Relaxed structures: Zr6AlO

One point defect at a time was put into Zr6AlO: O vacancy; Al vacancy. The perfect cell has 32 atoms. Its lattice was held, and the atoms relaxed.

Zr6AlO (R-3), relaxed in r2SCAN+D3(BJ)-ATM:
{"group": "R-3", "cell": {"a": 8.445, "c": 7.625}, "sites": [["Al", "3a", 0, 0, 0], ["O", "3b", 0, 0, 0.5], ["Zr", "18f", 0.0729, 0.8208, 0.6627]]}

A neutral O vacancy in Zr6AlO (R-3), 32-atom cell, relaxed in r2SCAN:
{"group": "R-3", "cell": {"a": 8.477, "c": 30.586}, "sites": [["Al", "6c", 0, 0, 0.1247], ["Al", "6c", 0, 0, 0.375], ["O", "3a", 0, 0, 0], ["O", "6c", 0, 0, 0.2494], ["Zr", "18f", 0.0703, 0.2467, 0.5406], ["Zr", "18f", 0.0731, 0.2527, 0.7908], ["Zr", "18f", 0.0735, 0.2513, 0.2906], ["Zr", "18f", 0.0754, 0.2519, 0.0409]]}

A neutral O vacancy in Zr6AlO (R-3), 32-atom cell, relaxed in PBEsol:
{"group": "R-3", "cell": {"a": 8.358, "c": 30.406}, "sites": [["Al", "6c", 0, 0, 0.1247], ["Al", "6c", 0, 0, 0.3748], ["O", "3a", 0, 0, 0], ["O", "6c", 0, 0, 0.2493], ["Zr", "18f", 0.0658, 0.2447, 0.541], ["Zr", "18f", 0.069, 0.2509, 0.7913], ["Zr", "18f", 0.0693, 0.2495, 0.2909], ["Zr", "18f", 0.0716, 0.2506, 0.0412]]}

A neutral O vacancy in Zr6AlO (R-3), 32-atom cell, relaxed in r2SCAN+D3(BJ)-ATM:
{"group": "R-3", "cell": {"a": 8.445, "c": 30.498}, "sites": [["Al", "6c", 0, 0, 0.125], ["Al", "6c", 0, 0, 0.3753], ["O", "3b", 0, 0, 0.5], ["O", "6c", 0, 0, 0.2506], ["Zr", "18f", 0.0696, 0.8232, 0.0407], ["Zr", "18f", 0.0727, 0.82, 0.2908], ["Zr", "18f", 0.073, 0.8218, 0.7907], ["Zr", "18f", 0.0751, 0.8231, 0.5409]]}

A neutral Al vacancy in Zr6AlO (R-3), 32-atom cell, relaxed in r2SCAN:
{"group": "R-3", "cell": {"a": 8.477, "c": 30.586}, "sites": [["Al", "3b", 0, 0, 0.5], ["Al", "6c", 0, 0, 0.2492], ["O", "6c", 0, 0, 0.1224], ["O", "6c", 0, 0, 0.3778], ["Zr", "18f", 0.0569, 0.2362, 0.6682], ["Zr", "18f", 0.0691, 0.2509, 0.416], ["Zr", "18f", 0.0701, 0.2486, 0.1659], ["Zr", "18f", 0.0719, 0.2559, 0.9146]]}

A neutral Al vacancy in Zr6AlO (R-3), 32-atom cell, relaxed in PBEsol:
{"group": "R-3", "cell": {"a": 8.358, "c": 30.406}, "sites": [["Al", "3b", 0, 0, 0.5], ["Al", "6c", 0, 0, 0.2494], ["O", "6c", 0, 0, 0.123], ["O", "6c", 0, 0, 0.3771], ["Zr", "18f", 0.0544, 0.2367, 0.6681], ["Zr", "18f", 0.0641, 0.2487, 0.4164], ["Zr", "18f", 0.0647, 0.2466, 0.1664], ["Zr", "18f", 0.0657, 0.2527, 0.9154]]}

A neutral Al vacancy in Zr6AlO (R-3), 32-atom cell, relaxed in r2SCAN+D3(BJ)-ATM:
{"group": "R-3", "cell": {"a": 8.445, "c": 30.498}, "sites": [["Al", "3b", 0, 0, 0.5], ["Al", "6c", 0, 0, 0.2493], ["O", "6c", 0, 0, 0.1225], ["O", "6c", 0, 0, 0.3776], ["Zr", "18f", 0.0577, 0.8204, 0.6681], ["Zr", "18f", 0.0688, 0.8179, 0.4161], ["Zr", "18f", 0.0695, 0.8209, 0.166], ["Zr", "18f", 0.0711, 0.8156, 0.9148]]}
